Relaxed structures: Mg2TiO4

Biaxial strain was applied to Mg2TiO4 in the (001) plane. Positive strain is tensile. The atoms and the rest of the lattice relaxed, so that the only stress is the imposed one.

Mg2TiO4 (P4122), -1.5% biaxial strain in the (001) plane, relaxed in LDA (Quantum ESPRESSO):
{"group": "P4_122", "cell": {"a": 5.831, "c": 8.452}, "sites": [["Mg", "4a", 0, 0.2494, 0], ["Mg", "4c", 0.2516, 0.2516, 0.375], ["O", "8d", 0.0233, 0.261, 0.7555], ["O", "8d", 0.2604, 0.4869, 0.9808], ["Ti", "4b", 0.2379, 0.5, 0.75]]}

Mg2TiO4 (P4122), -3% biaxial strain in the (001) plane, relaxed in LDA (Quantum ESPRESSO):
{"group": "P4_122", "cell": {"a": 5.742, "c": 8.59}, "sites": [["Mg", "4a", 0, 0.2503, 0], ["Mg", "4c", 0.2516, 0.2516, 0.375], ["O", "8d", 0.02, 0.2599, 0.7584], ["O", "8d", 0.2597, 0.491, 0.9779], ["Ti", "4b", 0.2382, 0.5, 0.75]]}

Mg2TiO4 (P4122), -4.5% biaxial strain in the (001) plane, relaxed in LDA (Quantum ESPRESSO):
{"group": "P4_122", "cell": {"a": 5.653, "c": 8.726}, "sites": [["Mg", "4a", 0, 0.2513, 0], ["Mg", "4c", 0.2516, 0.2516, 0.375], ["O", "8d", 0.0166, 0.2587, 0.7612], ["O", "8d", 0.259, 0.4953, 0.9751], ["Ti", "4b", 0.2386, 0.5, 0.75]]}

Mg2TiO4 (P4122), -4.5% biaxial strain in the (001) plane, other dimensions held, relaxed in LDA (Quantum ESPRESSO):
{"group": "P4_122", "cell": {"a": 5.653, "c": 8.303}, "sites": [["Mg", "4a", 0, 0.2475, 0], ["Mg", "4c", 0.2516, 0.2516, 0.375], ["O", "8d", 0.0169, 0.2579, 0.7588], ["O", "8d", 0.2584, 0.4886, 0.9815], ["Ti", "4b", 0.2363, 0.5, 0.75]]}
